Computed properties of Ag5Cu2Sn5 (P3m1)

Ag5Cu2Sn5 was modelled from Ag5Cu2In5 (P3m1; itself made from Ag by substitution) by replacing In by Sn.

Method
Quantum ESPRESSO relaxed the cell in rev-vdW-DF2, with GBRV 1.5 ultrasoft PBE pseudopotentials, cutoffs of 60 Ry for the orbitals and 480 Ry for the density, and Gaussian smearing of 0.1 eV.

Computing times, on virtual CPUs of a shared server
Method | k-points | One run
rev-vdW-DF2 (Quantum ESPRESSO) | 11×11×1 | 5.2 min on 8 CPUs
r2SCAN (VASP) | 11×11×1 | not given
One run is the wall time to compute the 12-atom cell from scratch, at fixed geometry with those k-points, plus any analysis of its bands, orbitals and charges, which differs between methods.

A machine-learned potential finds that this structure, once disturbed, distorts and gains at least 40 meV per atom. The density of states is a broadened average over interpolated bands, and can be 20% or more from the value at the Fermi level itself.

Structure
Trigonal, P3m1 (No. 156), with a = 3.174 Å, c = 28.023 Å
Cu 1b (1/3, 2/3, 0.7919), 1b (1/3, 2/3, 0.9365)
Ag 1a (0, 0, 0.0053), 1a (0, 0, 0.3934), 1a (0, 0, 0.5659), 1b (1/3, 2/3, 0.6442), 1a (0, 0, 0.7230)
Sn 1b (1/3, 2/3, 0.0921), 1a (0, 0, 0.1975), 1b (1/3, 2/3, 0.3064), 1b (1/3, 2/3, 0.4798), 1a (0, 0, 0.8641)

Properties
Method | Formation energy (eV/atom) | Volume per atom (Å³) | Density of states within 0.4 eV of E_F (states/eV per atom)
rev-vdW-DF2 | 0.147 | 20.37 | 0.40

It has no band gap in rev-vdW-DF2.

Stability
In rev-vdW-DF2 it is unstable against its elements.